Relaxed structures: SnGe3O8

In SnGe3O8, every Sn atom was replaced by Zr or Hf. Each began in the structure of SnGe3O8, and the atoms and the lattice relaxed within its symmetry.

SnGe3O8 (Cmmm), relaxed in PBEsol (VASP):
{"group": "Cmmm", "cell": {"a": 6.336, "b": 6.427, "c": 5.953}, "sites": [["Ge", "2a", 0, 0, 0], ["Ge", "4l", 0, 0.5, 0.2432], ["O", "4i", 0, 0.3055, 0], ["O", "4j", 0, 0.3186, 0.5], ["O", "8o", 0.2, 0, 0.2337], ["Sn", "2d", 0, 0, 0.5]]}

SnGe3O8 (Cmmm), relaxed in r2SCAN+rVV10 (VASP):
{"group": "Cmmm", "cell": {"a": 6.316, "b": 6.401, "c": 5.942}, "sites": [["Ge", "2a", 0, 0, 0], ["Ge", "4l", 0, 0.5, 0.2435], ["O", "4i", 0, 0.3046, 0], ["O", "4j", 0, 0.3177, 0.5], ["O", "8o", 0.2004, 0, 0.2345], ["Sn", "2d", 0, 0, 0.5]]}

SnGe3O8 (Cmmm), relaxed in PBE (SIESTA):
{"group": "Cmmm", "cell": {"a": 6.468, "b": 6.568, "c": 6.079}, "sites": [["Ge", "2a", 0, 0, 0], ["Ge", "4l", 0, 0.5, 0.243], ["O", "4i", 0, 0.307, 0], ["O", "4j", 0, 0.3191, 0.5], ["O", "8o", 0.1986, 0, 0.234], ["Sn", "2d", 0, 0, 0.5]]}

ZrGe3O8 (Cmmm), relaxed in PBE (SIESTA):
{"group": "Cmmm", "cell": {"a": 6.46, "b": 6.605, "c": 6.107}, "sites": [["Ge", "2a", 0, 0, 0], ["Ge", "4l", 0, 0.5, 0.2424], ["O", "4i", 0, 0.3055, 0], ["O", "4j", 0, 0.3181, 0.5], ["O", "8o", 0.1992, 0, 0.2342], ["Zr", "2d", 0, 0, 0.5]]}

HfGe3O8 (Cmmm), relaxed in PBEsol (VASP):
{"group": "Cmmm", "cell": {"a": 6.343, "b": 6.463, "c": 5.962}, "sites": [["Ge", "2a", 0, 0, 0], ["Ge", "4l", 0, 0.5, 0.2428], ["Hf", "2d", 0, 0, 0.5], ["O", "4i", 0, 0.3042, 0], ["O", "4j", 0, 0.3179, 0.5], ["O", "8o", 0.2009, 0, 0.2338]]}

HfGe3O8 (Cmmm), relaxed in r2SCAN+rVV10 (VASP):
{"group": "Cmmm", "cell": {"a": 6.328, "b": 6.443, "c": 5.957}, "sites": [["Ge", "2a", 0, 0, 0], ["Ge", "4l", 0, 0.5, 0.2428], ["Hf", "2d", 0, 0, 0.5], ["O", "4i", 0, 0.3036, 0], ["O", "4j", 0, 0.318, 0.5], ["O", "8o", 0.2014, 0, 0.2336]]}

HfGe3O8 (Cmmm), relaxed in PBE (SIESTA):
{"group": "Cmmm", "cell": {"a": 6.457, "b": 6.583, "c": 6.087}, "sites": [["Ge", "2a", 0, 0, 0], ["Ge", "4l", 0, 0.5, 0.243], ["Hf", "2d", 0, 0, 0.5], ["O", "4i", 0, 0.3056, 0], ["O", "4j", 0, 0.3169, 0.5], ["O", "8o", 0.199, 0, 0.2358]]}
